Crystal record: Ag2Cu7 (Immm)

The starting structure is a calculated one from the Open Quantum Materials Database.

Method
We optimised the atoms and lattice with plane-wave PBEsol, keeping the symmetry. For comparison we relaxed it with the hybrid HSE06 and the machine-learned potential MACE-MPA-0.

Computing times, on virtual CPUs of a shared AMD EPYC server
Method | k-points | One run
PBEsol | 12×12×12 | 88 s on 2 CPUs
r2SCAN | 12×12×12 | 79 s on 2 CPUs
HSE06 | 11×11×11 | 84 s on 16 CPUs
HSEsol | 11×11×11 | 63 s on 16 CPUs
MACE-MPA-0 | n/a | under 1 s on 1 CPU
One run is the wall time to compute the 9-atom cell from scratch, at fixed geometry with those k-points, plus any analysis of its bands, orbitals and charges, which differs between methods.

HSE06 tends to make a metal's bands too wide and its moments too large, so a GGA is often nearer to measurement. The density of states is a broadened average over interpolated bands, and can be 20% or more from the value at the Fermi level itself.

Structure
The crystal is orthorhombic, Immm (No. 71), with a = 2.681 Å, b = 3.379 Å, c = 25.018 Å. Its sites are Cu 2a (0, 0, 0), 4i (0, 0, 0.1016), 4i (0, 0, 0.3487), 4i (0, 0, 0.4494); Ag 4i (0, 0, 0.2131).

Properties
Property | PBEsol | HSE06 | MACE-MPA-0
Formation energy (eV/atom) | 0.052 | 0.045 | 0.050
Volume per atom (Å³) | 12.59 | 13.36 | 13.46
Bulk modulus (GPa) | 149 | n/a | 112
Density of states at E_F (states/eV per atom) | 0.27 | 0.26 | n/a
Shear modulus (GPa) | 37 | n/a | 32
Debye temperature from elasticity (K) | 281 | n/a | 264
Highest phonon at Γ (cm⁻¹) | 252 | n/a | 232

It has no band gap in PBEsol. It has none in HSE06 or HSEsol either.

Stability
At 0 K, PBEsol finds no imaginary vibration at the zone centre. In PBEsol it is unstable against its elements.